Relaxed structures: Ca2Pb3As3O12Cl

In Ca2Pb3As3O12Cl, a fraction x of the Cl atoms was replaced by Br. Every composition used one cell of 42 atoms with 2 of these sites, and the atoms and the lattice relaxed.

Ca2Pb3As3O12Cl (P63/m), relaxed in PBEsol (our DFT code):
{"group": "P6_3/m", "cell": {"a": 10.212, "c": 7.062}, "sites": [["As", "6h", 0.0304, 0.4231, 0.75], ["Ca", "4f", "1/3", "2/3", 0.0063], ["Cl", "2b", 0, 0, 0], ["O", "6h", 0.147, 0.6168, 0.75], ["O", "6h", 0.1543, 0.6297, 0.25], ["O", "12i", 0.0889, 0.3644, 0.5582], ["Pb", "6h", 0.027, 0.7662, 0.75]]}

Ca2Pb3As3O12Cl (P63/m), relaxed in r2SCAN (our DFT code):
{"group": "P6_3/m", "cell": {"a": 10.224, "c": 7.11}, "sites": [["As", "6h", 0.0312, 0.4232, 0.75], ["Ca", "4f", "1/3", "2/3", 0.0067], ["Cl", "2b", 0, 0, 0], ["O", "6h", 0.1455, 0.6157, 0.75], ["O", "6h", 0.1525, 0.6295, 0.25], ["O", "12i", 0.089, 0.3655, 0.5602], ["Pb", "6h", 0.0237, 0.7625, 0.75]]}

Ca2Pb3As3O12Cl (P63/m), relaxed in HSE06 (our DFT code):
{"group": "P6_3/m", "cell": {"a": 10.301, "c": 7.102}, "sites": [["As", "6h", 0.0301, 0.4237, 0.75], ["Ca", "4f", "1/3", "2/3", 0.0078], ["Cl", "2b", 0, 0, 0], ["O", "6h", 0.145, 0.614, 0.75], ["O", "6h", 0.1512, 0.6264, 0.25], ["O", "12i", 0.0855, 0.3644, 0.5612], ["Pb", "6h", 0.0304, 0.766, 0.75]]}

Ca2Pb3As3O12Cl (P63/m), relaxed in HISS (our DFT code):
{"group": "P6_3/m", "cell": {"a": 10.23, "c": 7.068}, "sites": [["As", "6h", 0.0307, 0.4242, 0.75], ["Ca", "4f", "1/3", "2/3", 0.0084], ["Cl", "2b", 0, 0, 0], ["O", "6h", 0.1442, 0.6142, 0.75], ["O", "6h", 0.1505, 0.6262, 0.25], ["O", "12i", 0.0856, 0.3649, 0.5616], ["Pb", "6h", 0.0277, 0.7645, 0.75]]}

Ca2Pb3As3O12Cl (P63/m), relaxed in LDA (CP2K):
{"group": "P6_3/m", "cell": {"a": 10.029, "c": 7.005}, "sites": [["As", "6h", 0.0308, 0.4212, 0.75], ["Ca", "4f", "1/3", "2/3", 0.0043], ["Cl", "2b", 0, 0, 0], ["O", "6h", 0.1455, 0.6182, 0.75], ["O", "6h", 0.1574, 0.637, 0.25], ["O", "12i", 0.0946, 0.3665, 0.5571], ["Pb", "6h", 0.0229, 0.7637, 0.75]]}

Ca4Pb6As6O24BrCl (P-3), relaxed in r2SCAN (our DFT code):
{"group": "P-3", "cell": {"a": 10.236, "c": 7.157}, "sites": [["As", "6g", 0.0318, 0.423, 0.7533], ["Br", "1a", 0, 0, 0], ["Ca", "2d", "1/3", "2/3", 0.0022], ["Ca", "2d", "1/3", "2/3", 0.4872], ["Cl", "1b", 0, 0, 0.5], ["O", "6g", 0.083, 0.3509, 0.5724], ["O", "6g", 0.0959, 0.3817, 0.9486], ["O", "6g", 0.145, 0.6146, 0.7314], ["O", "6g", 0.1521, 0.6302, 0.2495], ["Pb", "6g", 0.02, 0.7572, 0.74]]}

Ca4Pb6As6O24BrCl (P-3), relaxed in HSE06 (our DFT code):
{"group": "P-3", "cell": {"a": 10.323, "c": 7.137}, "sites": [["As", "6g", 0.0307, 0.4237, 0.752], ["Br", "1a", 0, 0, 0], ["Ca", "2d", "1/3", "2/3", 0.0043], ["Ca", "2d", "1/3", "2/3", 0.4878], ["Cl", "1b", 0, 0, 0.5], ["O", "6g", 0.0812, 0.3546, 0.5689], ["O", "6g", 0.0912, 0.376, 0.9446], ["O", "6g", 0.1451, 0.6133, 0.7363], ["O", "6g", 0.1505, 0.6263, 0.2495], ["Pb", "6g", 0.0289, 0.7622, 0.7423]]}

Ca4Pb6As6O24BrCl (P-3), relaxed in HISS (our DFT code):
{"group": "P-3", "cell": {"a": 10.22, "c": 7.142}, "sites": [["As", "6g", 0.0313, 0.4235, 0.7535], ["Br", "1a", 0, 0, 0], ["Ca", "2d", "1/3", "2/3", 0.0049], ["Ca", "2d", "1/3", "2/3", 0.4839], ["Cl", "1b", 0, 0, 0.5], ["O", "6g", 0.0778, 0.3437, 0.5792], ["O", "6g", 0.096, 0.3893, 0.9504], ["O", "6g", 0.1415, 0.6123, 0.7209], ["O", "6g", 0.151, 0.6299, 0.2502], ["Pb", "6g", 0.0203, 0.757, 0.7355]]}

Ca4Pb6As6O24BrCl (P-3), relaxed in LDA (CP2K):
{"group": "P-3", "cell": {"a": 10.059, "c": 7.032}, "sites": [["As", "6g", 0.0313, 0.4213, 0.7525], ["Br", "1a", 0, 0, 0], ["Ca", "2d", "1/3", "2/3", 0.0013], ["Ca", "2d", "1/3", "2/3", 0.492], ["Cl", "1b", 0, 0, 0.5], ["O", "6g", 0.0914, 0.3596, 0.563], ["O", "6g", 0.0984, 0.3747, 0.9475], ["O", "6g", 0.1463, 0.6176, 0.7412], ["O", "6g", 0.1564, 0.6358, 0.2493], ["Pb", "6g", 0.0223, 0.7601, 0.7437]]}

Ca2Pb3As3O12Br (P63/m), relaxed in r2SCAN (our DFT code):
{"group": "P6_3/m", "cell": {"a": 10.296, "c": 7.146}, "sites": [["As", "6h", 0.0322, 0.4237, 0.75], ["Br", "2b", 0, 0, 0], ["Ca", "4f", "1/3", "2/3", 0.007], ["O", "6h", 0.1474, 0.615, 0.75], ["O", "6h", 0.1501, 0.6265, 0.25], ["O", "12i", 0.0894, 0.367, 0.5607], ["Pb", "6h", 0.0243, 0.757, 0.75]]}

Ca2Pb3As3O12Br (P63/m), relaxed in HSE06 (our DFT code):
{"group": "P6_3/m", "cell": {"a": 10.371, "c": 7.136}, "sites": [["As", "6h", 0.0309, 0.424, 0.75], ["Br", "2b", 0, 0, 0], ["Ca", "4f", "1/3", "2/3", 0.0079], ["O", "6h", 0.1466, 0.6131, 0.75], ["O", "6h", 0.1492, 0.6243, 0.25], ["O", "12i", 0.086, 0.3658, 0.5617], ["Pb", "6h", 0.031, 0.7609, 0.75]]}

Ca2Pb3As3O12Br (P63/m), relaxed in HISS (our DFT code):
{"group": "P6_3/m", "cell": {"a": 10.304, "c": 7.1}, "sites": [["As", "6h", 0.0315, 0.4246, 0.75], ["Br", "2b", 0, 0, 0], ["Ca", "4f", "1/3", "2/3", 0.0087], ["O", "6h", 0.1458, 0.6134, 0.75], ["O", "6h", 0.1483, 0.6237, 0.25], ["O", "12i", 0.086, 0.3664, 0.5619], ["Pb", "6h", 0.0285, 0.7594, 0.75]]}

Ca2Pb3As3O12Br (P63/m), relaxed in LDA (CP2K):
{"group": "P6_3/m", "cell": {"a": 10.107, "c": 7.035}, "sites": [["As", "6h", 0.0319, 0.4221, 0.75], ["Br", "2b", 0, 0, 0], ["Ca", "4f", "1/3", "2/3", 0.005], ["O", "6h", 0.148, 0.6176, 0.75], ["O", "6h", 0.1546, 0.6324, 0.25], ["O", "12i", 0.0948, 0.3679, 0.5576], ["Pb", "6h", 0.0243, 0.7583, 0.75]]}
